Trigonal HfNb4 from first principles

HfNb4 was modelled from TiTa4 (R-3m) by replacing Ta by Nb, then replacing Ti by Hf.

Our DFT code relaxed the cell in r2SCAN, with our DFT code's soft PAW datasets, plane waves to 500 eV, Gaussian smearing of 0.1 eV. A copy was also relaxed with the hybrid HSE06 (our DFT code), PBEsol (our DFT code) and the machine-learned potential PET-OMAD-S.

Computing times, on virtual CPUs of a shared AMD EPYC server
Method | k-points | One run
r2SCAN (our DFT code) | 9×9×9 | 39 s on 1 CPU
r2SCAN (VASP) | 9×9×9 | not given
PBEsol (our DFT code) | 9×9×9 | 23 s on 1 CPU
r2SCAN+SOC (our DFT code) | 9×9×9 | 88 s on 1 CPU
OFR2 (VASP) | 9×9×9 | not given
HSE06 (our DFT code) | 7×7×7 | 34 s on 4 CPUs
HSE12 (our DFT code) | 7×7×7 | 36 s on 4 CPUs
PET-OMAD-S | n/a | under 1 s on 1 CPU
One run is the wall time to compute the 5-atom cell from scratch, at fixed geometry with those k-points, plus any analysis of its bands, orbitals and charges, which differs between methods.

HSE06 tends to make a metal's bands too wide and its moments too large, so a GGA is often nearer to measurement. The density of states is a broadened average over interpolated bands, and can be 20% or more from the value at the Fermi level itself.

data_HfNb4
_symmetry_space_group_name_H-M 'R-3m'
_symmetry_Int_Tables_number 166
_cell_length_a 4.771
_cell_length_b 4.771
_cell_length_c 14.259
_cell_angle_alpha 90
_cell_angle_beta 90
_cell_angle_gamma 120
loop_
_atom_site_label
_atom_site_fract_x
_atom_site_fract_y
_atom_site_fract_z
Hf1 0 0 0
Nb1 0 0 0.2058
Nb2 0 0 0.4054

Formation energy (eV/atom): r2SCAN gives 0.037, HSE06 gives 0.065, PBEsol gives 0.032, PET-OMAD-S gives 0.040
Volume per atom (Å³): r2SCAN gives 18.74, HSE06 gives 18.69, PBEsol gives 18.18, PET-OMAD-S gives 18.18
Bulk modulus (GPa): HSE06 gives 158, PBEsol gives 163, PET-OMAD-S gives 132
Density of states at E_F (states/eV per atom): r2SCAN gives 1.36, HSE06 gives 1.13, PBEsol gives 1.43
Shear modulus (GPa): PBEsol gives 42, PET-OMAD-S gives 17
Debye temperature from elasticity (K): PBEsol gives 262, PET-OMAD-S gives 166

It has no band gap in r2SCAN, and the states at the Fermi level are mainly Nb d. It has none in HSE06 or HSE12 either.

At 0 K, r2SCAN finds no imaginary vibration at the zone centre. In r2SCAN it is unstable against its elements.